Relaxed structures: KLaS2

Biaxial strain was applied to KLaS2 in the (0001) plane. Positive strain is tensile. The atoms and the rest of the lattice relaxed, so that the only stress is the imposed one.

KLaS2 (R-3m), relaxed in PBEsol+D3(BJ) (GPAW):
{"group": "R-3m", "cell": {"a": 4.194, "c": 21.175}, "sites": [["K", "3b", 0, 0, 0.5], ["La", "3a", 0, 0, 0], ["S", "6c", 0, 0, 0.2617]]}

KLaS2 (R-3m), relaxed in LDA (CP2K):
{"group": "R-3m", "cell": {"a": 4.21, "c": 21.357}, "sites": [["K", "3b", 0, 0, 0.5], ["La", "3a", 0, 0, 0], ["S", "6c", 0, 0, 0.262]]}

KLaS2 (R-3m), +1.5% biaxial strain in the (0001) plane, relaxed in PBEsol (VASP):
{"group": "R-3m", "cell": {"a": 4.305, "c": 21.426}, "sites": [["K", "3b", 0, 0, 0.5], ["La", "3a", 0, 0, 0], ["S", "6c", 0, 0, 0.2642]]}

KLaS2 (R-3m), +1.5% biaxial strain in the (0001) plane, relaxed in PBEsol+D3(BJ) (GPAW):
{"group": "R-3m", "cell": {"a": 4.257, "c": 20.866}, "sites": [["K", "3b", 0, 0, 0.5], ["La", "3a", 0, 0, 0], ["S", "6c", 0, 0, 0.2623]]}

KLaS2 (R-3m), +1.5% biaxial strain in the (0001) plane, relaxed in LDA (CP2K):
{"group": "R-3m", "cell": {"a": 4.273, "c": 21.078}, "sites": [["K", "3b", 0, 0, 0.5], ["La", "3a", 0, 0, 0], ["S", "6c", 0, 0, 0.2626]]}

KLaS2 (R-3m), +3% biaxial strain in the (0001) plane, relaxed in PBEsol (VASP):
{"group": "R-3m", "cell": {"a": 4.369, "c": 21.149}, "sites": [["K", "3b", 0, 0, 0.5], ["La", "3a", 0, 0, 0], ["S", "6c", 0, 0, 0.2648]]}

KLaS2 (R-3m), +3% biaxial strain in the (0001) plane, relaxed in PBEsol+D3(BJ) (GPAW):
{"group": "R-3m", "cell": {"a": 4.319, "c": 20.545}, "sites": [["K", "3b", 0, 0, 0.5], ["La", "3a", 0, 0, 0], ["S", "6c", 0, 0, 0.2628]]}

KLaS2 (R-3m), +3% biaxial strain in the (0001) plane, relaxed in LDA (CP2K):
{"group": "R-3m", "cell": {"a": 4.337, "c": 20.793}, "sites": [["K", "3b", 0, 0, 0.5], ["La", "3a", 0, 0, 0], ["S", "6c", 0, 0, 0.2632]]}

KLaS2 (R-3m), +4.5% biaxial strain in the (0001) plane, relaxed in PBEsol (VASP):
{"group": "R-3m", "cell": {"a": 4.433, "c": 20.864}, "sites": [["K", "3b", 0, 0, 0.5], ["La", "3a", 0, 0, 0], ["S", "6c", 0, 0, 0.2654]]}

KLaS2 (R-3m), +4.5% biaxial strain in the (0001) plane, relaxed in PBEsol+D3(BJ) (GPAW):
{"group": "R-3m", "cell": {"a": 4.382, "c": 20.212}, "sites": [["K", "3b", 0, 0, 0.5], ["La", "3a", 0, 0, 0], ["S", "6c", 0, 0, 0.2633]]}

KLaS2 (R-3m), +4.5% biaxial strain in the (0001) plane, relaxed in LDA (CP2K):
{"group": "R-3m", "cell": {"a": 4.4, "c": 20.496}, "sites": [["K", "3b", 0, 0, 0.5], ["La", "3a", 0, 0, 0], ["S", "6c", 0, 0, 0.2638]]}

KLaS2 (R-3m), +4.5% biaxial strain in the (0001) plane, other dimensions held, relaxed in PBEsol (VASP):
{"group": "R-3m", "cell": {"a": 4.433, "c": 21.698}, "sites": [["K", "3b", 0, 0, 0.5], ["La", "3a", 0, 0, 0], ["S", "6c", 0, 0, 0.2668]]}

KLaS2 (R-3m), +4.5% biaxial strain in the (0001) plane, other dimensions held, relaxed in PBEsol+D3(BJ) (GPAW):
{"group": "R-3m", "cell": {"a": 4.382, "c": 21.176}, "sites": [["K", "3b", 0, 0, 0.5], ["La", "3a", 0, 0, 0], ["S", "6c", 0, 0, 0.2649]]}

KLaS2 (R-3m), +4.5% biaxial strain in the (0001) plane, other dimensions held, relaxed in LDA (CP2K):
{"group": "R-3m", "cell": {"a": 4.4, "c": 21.357}, "sites": [["K", "3b", 0, 0, 0.5], ["La", "3a", 0, 0, 0], ["S", "6c", 0, 0, 0.2652]]}
